Trigonal FePt3Si4 from first principles

This crystal was modelled from FeCo3Si4 (R3; itself made from CoSi by substitution) by replacing Co by Pt.

Method
PBEsol: plane-wave DFT (VASP), gave the structure
SevenNet-l3i5: machine-learned potential, relaxed for itself

Computing times, on virtual CPUs of a shared server
Method | k-points | One run
PBEsol (VASP) | 9×9×9 | 2.4 min on 2 CPUs
TPSS (VASP) | 9×9×9 | 5.5 min on 4 CPUs
SevenNet-l3i5 | n/a | under 1 s on 1 CPU
One run is the wall time to compute the 8-atom cell from scratch, at fixed geometry with those k-points, plus any analysis of its bands, orbitals and charges, which differs between methods.

A machine-learned potential finds that this structure, once disturbed, distorts and gains at least 24 meV per atom. The density of states is a broadened average over interpolated bands, and can be 20% or more from the value at the Fermi level itself. The properties listed below are for a state with no moment on Fe.

Structure
The crystal is trigonal (R3). Its primitive cell in POSCAR format:
FePt3Si4
1.0
3.4038 1.9652 2.6705
-3.4038 1.9652 2.6705
0 -3.9303 2.6705
Si Fe Pt
4 1 3
Direct
0.858 0.1802 0.3285
0.1802 0.3285 0.858
0.6429 0.6429 0.6429
0.3285 0.858 0.1802
0.3336 0.3336 0.3336
0.165 0.8103 0.6816
0.8103 0.6816 0.165
0.6816 0.165 0.8103

Stability
At 0 K, SevenNet-l3i5 finds almost no stiffness against one strain.

Properties
Property | PBEsol | SevenNet-l3i5
Formation energy (eV/atom) | −0.491 | −0.505
Volume per atom (Å³) | 13.40 | 13.85
Density of states at E_F (states/eV per atom) | 0.44 | n/a

It has no band gap in PBEsol, and the states at the Fermi level are mainly Fe d and Pt d.